Monoclinic In3Li5O4 from first principles

This crystal was modelled from In3Cu5O4 (C2/m; itself made from Cu2O by substitution) by replacing Cu by Li.

The geometry is from PBEsol (Quantum ESPRESSO, 50 Ry cutoff) under symmetry constraints. Values from the machine-learned potential MACE-MPA-0 follow a separate relaxation.

Computing times, on virtual CPUs of a shared server
Method | k-points | One run
PBEsol (Quantum ESPRESSO) | 7×7×5 | 3.8 min on 8 CPUs
MACE-MPA-0 | n/a | under 1 s on 1 CPU
One run is the wall time to compute the 12-atom cell from scratch, at fixed geometry with those k-points, plus any analysis of its bands, orbitals and charges, which differs between methods.

An atom moved by 0.8 Å as the cell relaxed, so its bonds may not be those that it was built with. The cell's proportions changed by 104% as it relaxed. A machine-learned potential finds that this structure, once disturbed, distorts and gains at least 153 meV per atom. The density of states is a broadened average over interpolated bands, and can be 20% or more from the value at the Fermi level itself.

The crystal is monoclinic (C2/m). Its primitive cell in extended XYZ format, in Å:
12
Lattice="5.4264 -3.2376 -1.5946 5.4264 3.2376 -1.5946 -5.7128 0 6.2092" pbc="T T T"
O -0.998 0 2.083
O 3.685 0 -0.982
O 1.455 0 4.002
O 6.138 0 0.936
Li -0.143 -1.619 2.307
Li -0.143 1.619 2.307
Li 5.426 0 -1.595
Li 2.713 1.619 -0.797
Li 2.713 -1.619 -0.797
In -2.856 0 3.105
In 0 0 0
In 2.57 0 1.51

At 0 K, local-orbital PBE in the program SIESTA finds almost no stiffness against one strain.

Property | PBEsol | MACE-MPA-0
Formation energy (eV/atom) | −1.200 | −1.269
Volume per atom (Å³) | 13.27 | 14.32
Bulk modulus (GPa) | n/a | 31
Density of states within 0.4 eV of E_F (states/eV per atom) | 0.16 | n/a

It has no band gap in PBEsol, and the states at the Fermi level are mainly In p and O p.